Relaxed structures: Ba2H3I

Films of Ba2H3I with (11-20) faces were cut to different thicknesses. Each has the bulk's composition, and bare surfaces. The in-plane lattice was held at the bulk's, and all atoms relaxed.

Ba2H3I (P-3m1), relaxed in HSE06 (VASP):
{"group": "P-3m1", "cell": {"a": 4.499, "c": 8.091}, "sites": [["Ba", "2d", "1/3", "2/3", 0.8162], ["H", "1a", 0, 0, 0], ["H", "2d", "1/3", "2/3", 0.1429], ["I", "1b", 0, 0, 0.5]]}

Ba2H3I (P-3m1), relaxed in PBEsol (VASP):
{"group": "P-3m1", "cell": {"a": 4.43, "c": 7.914}, "sites": [["Ba", "2d", "1/3", "2/3", 0.8145], ["H", "1a", 0, 0, 0], ["H", "2d", "1/3", "2/3", 0.1439], ["I", "1b", 0, 0, 0.5]]}

The (11-20) surface of Ba2H3I (P-3m1), 4.4 Å film, relaxed in HSE06 (VASP):
12
Lattice="8.0907 0 0 0 7.7919 0 0 0 15.2201" pbc="T T F"
H 7.056 1.093 6.336
H 1.035 6.699 6.336
I 4.045 3.896 6.386
Ba 1.482 1.419 6.766
H 0 3.896 6.777
Ba 6.609 6.372 6.766
H 0 0 8.443
Ba 6.609 2.477 8.454
Ba 1.482 5.315 8.454
I 4.045 0 8.834
H 1.035 2.803 8.885
H 7.056 4.989 8.885

The (11-20) surface of Ba2H3I (P-3m1), 4.4 Å film, relaxed in PBEsol (VASP):
12
Lattice="7.9129 0 0 0 7.6726 0 0 0 15.2201" pbc="T T F"
H 6.883 1.091 6.355
I 3.956 3.836 6.413
H 1.03 6.581 6.355
Ba 1.461 1.412 6.751
H 0 3.836 6.812
Ba 6.452 6.26 6.751
H 0 0 8.408
Ba 6.452 2.424 8.47
Ba 1.461 5.249 8.47
I 3.956 0 8.807
H 1.03 2.745 8.866
H 6.883 4.928 8.866

The (11-20) surface of Ba2H3I (P-3m1), 4.4 Å film, relaxed in r2SCAN (VASP):
12
Lattice="8.0873 0 0 0 7.8073 0 0 0 15.2201" pbc="T T F"
H 7.039 1.1 6.328
H 1.048 6.707 6.328
I 4.044 3.904 6.394
Ba 1.481 1.429 6.755
H 0 3.904 6.773
Ba 6.606 6.378 6.755
H 0 0 8.447
Ba 6.606 2.475 8.465
Ba 1.481 5.333 8.465
I 4.044 0 8.826
H 1.048 2.804 8.892
H 7.039 5.004 8.892

The (11-20) surface of Ba2H3I (P-3m1), 6.7 Å film, relaxed in HSE06 (VASP):
18
Lattice="8.0907 0 0 0 7.7919 0 0 0 17.4403" pbc="T T F"
I 4.045 3.896 6.308
H 7.011 1.061 6.401
H 1.08 6.731 6.401
Ba 1.404 1.475 6.566
Ba 6.687 6.316 6.566
H 0 3.896 6.87
H 0 0 8.72
I 4.045 0 8.72
H 1.221 2.576 8.72
Ba 6.531 2.588 8.72
Ba 1.56 5.203 8.72
H 6.87 5.216 8.72
H 0 3.896 10.57
Ba 1.404 1.475 10.874
Ba 6.687 6.316 10.874
H 7.011 1.061 11.039
H 1.08 6.731 11.039
I 4.045 3.896 11.132

The (11-20) surface of Ba2H3I (P-3m1), 6.7 Å film, relaxed in PBEsol (VASP):
18
Lattice="7.9129 0 0 0 7.6726 0 0 0 17.4403" pbc="T T F"
I 3.956 3.836 6.37
H 6.84 1.062 6.452
H 1.073 6.61 6.452
Ba 1.393 1.453 6.591
Ba 6.52 6.22 6.591
H 0 3.836 6.901
H 0 0 8.72
I 3.956 0 8.72
H 1.178 2.543 8.72
Ba 6.378 2.545 8.72
Ba 1.535 5.127 8.72
H 6.735 5.13 8.72
H 0 3.836 10.539
Ba 1.393 1.453 10.849
Ba 6.52 6.22 10.849
H 6.84 1.062 10.989
H 1.073 6.61 10.989
I 3.956 3.836 11.07

The (11-20) surface of Ba2H3I (P-3m1), 6.7 Å film, relaxed in r2SCAN (VASP):
18
Lattice="8.0873 0 0 0 7.8073 0 0 0 17.4403" pbc="T T F"
I 4.044 3.904 6.325
H 6.999 1.069 6.389
H 1.089 6.738 6.389
Ba 1.406 1.478 6.559
Ba 6.681 6.329 6.559
H 0 3.904 6.856
H 0 0 8.72
I 4.044 0 8.72
H 1.222 2.579 8.72
Ba 6.527 2.593 8.72
Ba 1.561 5.215 8.72
H 6.865 5.228 8.72
H 0 3.904 10.584
Ba 1.406 1.478 10.882
Ba 6.681 6.329 10.882
H 6.999 1.069 11.051
I 4.044 3.904 11.115
H 1.089 6.738 11.051

The (11-20) surface of Ba2H3I (P-3m1), 8.9 Å film, relaxed in HSE06 (VASP):
24
Lattice="8.0907 0 0 0 7.7919 0 0 0 19.6604" pbc="T T F"
I 4.045 3.896 6.266
H 7.019 1.077 6.358
H 1.071 6.715 6.358
Ba 1.417 1.449 6.62
Ba 6.673 6.343 6.62
H 0 3.896 6.829
H 0 0 8.583
Ba 6.56 2.577 8.586
Ba 1.531 5.215 8.586
I 4.045 0 8.659
H 1.164 2.592 8.821
H 6.927 5.199 8.821
H 6.927 1.303 10.839
H 1.164 6.488 10.839
I 4.045 3.896 11.002
Ba 1.531 1.319 11.074
H 0 3.896 11.077
Ba 6.56 6.473 11.074
H 0 0 12.832
Ba 6.673 2.447 13.04
Ba 1.417 5.345 13.04
H 1.071 2.819 13.302
H 7.019 4.973 13.302
I 4.045 0 13.394

The (11-20) surface of Ba2H3I (P-3m1), 8.9 Å film, relaxed in PBEsol (VASP):
24
Lattice="7.9129 0 0 0 7.6726 0 0 0 19.6604" pbc="T T F"
I 3.956 3.836 6.334
H 6.845 1.073 6.426
H 1.067 6.599 6.426
Ba 1.402 1.435 6.655
Ba 6.511 6.238 6.655
H 0 3.836 6.872
H 0 0 8.612
Ba 6.401 2.54 8.616
Ba 1.512 5.132 8.616
I 3.956 0 8.688
H 1.135 2.555 8.83
H 6.778 5.118 8.83
H 6.778 1.281 10.831
H 1.135 6.391 10.831
Ba 1.512 1.296 11.044
H 0 3.836 11.048
I 3.956 3.836 10.973
Ba 6.401 6.377 11.044
H 0 0 12.789
Ba 6.511 2.401 13.005
Ba 1.402 5.271 13.005
H 1.067 2.763 13.234
H 6.845 4.909 13.234
I 3.956 0 13.326

The (11-20) surface of Ba2H3I (P-3m1), 8.9 Å film, relaxed in r2SCAN (VASP):
24
Lattice="8.0873 0 0 0 7.8073 0 0 0 19.6604" pbc="T T F"
H 7.005 1.084 6.345
I 4.044 3.904 6.275
H 1.082 6.724 6.345
Ba 1.418 1.455 6.608
Ba 6.669 6.352 6.608
H 0 3.904 6.814
H 0 0 8.588
Ba 6.554 2.583 8.588
Ba 1.533 5.225 8.588
I 4.044 0 8.663
H 1.17 2.598 8.815
H 6.917 5.21 8.815
H 6.917 1.306 10.845
H 1.17 6.501 10.845
I 4.044 3.904 10.997
Ba 1.533 1.321 11.073
H 0 3.904 11.073
Ba 6.554 6.486 11.073
H 0 0 12.847
Ba 6.669 2.449 13.052
Ba 1.418 5.359 13.052
H 1.082 2.82 13.315
H 7.005 4.987 13.315
I 4.044 0 13.385

The (11-20) surface of Ba2H3I (P-3m1), 11.1 Å film, relaxed in HSE06 (VASP):
30
Lattice="8.0907 0 0 0 7.7919 0 0 0 21.8805" pbc="T T F"
I 4.045 3.896 6.252
H 7.022 1.065 6.369
H 1.069 6.727 6.369
Ba 1.413 1.466 6.575
Ba 6.677 6.326 6.575
H 0 3.896 6.816
I 4.045 0 8.598
Ba 6.557 2.594 8.627
Ba 1.533 5.198 8.627
H 0 0 8.669
H 1.166 2.59 8.758
H 6.924 5.202 8.758
Ba 1.47 1.302 10.94
H 6.914 1.3 10.94
H 0 3.896 10.94
I 4.045 3.896 10.94
H 1.177 6.492 10.94
Ba 6.621 6.49 10.94
H 1.166 2.59 13.122
H 6.924 5.202 13.122
H 0 0 13.212
I 4.045 0 13.282
Ba 6.557 2.594 13.254
Ba 1.533 5.198 13.254
H 0 3.896 15.064
Ba 1.413 1.466 15.306
Ba 6.677 6.326 15.306
H 7.022 1.065 15.511
H 1.069 6.727 15.511
I 4.045 3.896 15.628

The (11-20) surface of Ba2H3I (P-3m1), 11.1 Å film, relaxed in PBEsol (VASP):
30
Lattice="7.9129 0 0 0 7.6726 0 0 0 21.8805" pbc="T T F"
I 3.956 3.836 6.349
H 6.844 1.065 6.449
H 1.069 6.607 6.449
Ba 1.397 1.447 6.631
Ba 6.516 6.225 6.631
H 0 3.836 6.884
I 3.956 0 8.647
H 0 0 8.683
Ba 6.401 2.552 8.667
Ba 1.512 5.121 8.667
H 1.139 2.554 8.791
H 6.773 5.119 8.791
Ba 1.459 1.28 10.94
H 6.766 1.281 10.94
H 0 3.836 10.94
I 3.956 3.836 10.94
H 1.147 6.392 10.94
Ba 6.453 6.393 10.94
H 1.139 2.554 13.09
H 6.773 5.119 13.09
H 0 0 13.198
I 3.956 0 13.234
Ba 6.401 2.552 13.214
Ba 1.512 5.121 13.214
H 0 3.836 14.997
Ba 1.397 1.447 15.249
Ba 6.516 6.225 15.249
H 6.844 1.065 15.431
H 1.069 6.607 15.431
I 3.956 3.836 15.531

The (11-20) surface of Ba2H3I (P-3m1), 11.1 Å film, relaxed in r2SCAN (VASP):
30
Lattice="8.0873 0 0 0 7.8073 0 0 0 21.8805" pbc="T T F"
I 4.044 3.904 6.265
H 7.007 1.073 6.354
H 1.08 6.734 6.354
Ba 1.414 1.47 6.564
Ba 6.674 6.337 6.564
H 0 3.904 6.801
I 4.044 0 8.605
Ba 6.553 2.599 8.624
Ba 1.535 5.209 8.624
H 0 0 8.66
H 1.173 2.594 8.753
H 6.915 5.213 8.753
Ba 1.475 1.304 10.94
H 6.909 1.303 10.94
H 0 3.904 10.94
I 4.044 3.904 10.94
H 1.179 6.505 10.94
Ba 6.612 6.504 10.94
H 1.173 2.594 13.128
H 6.915 5.213 13.128
H 0 0 13.221
I 4.044 0 13.276
Ba 6.553 2.599 13.256
Ba 1.535 5.209 13.256
H 0 3.904 15.08
Ba 1.414 1.47 15.316
Ba 6.674 6.337 15.316
H 7.007 1.073 15.526
H 1.08 6.734 15.526
I 4.044 3.904 15.616
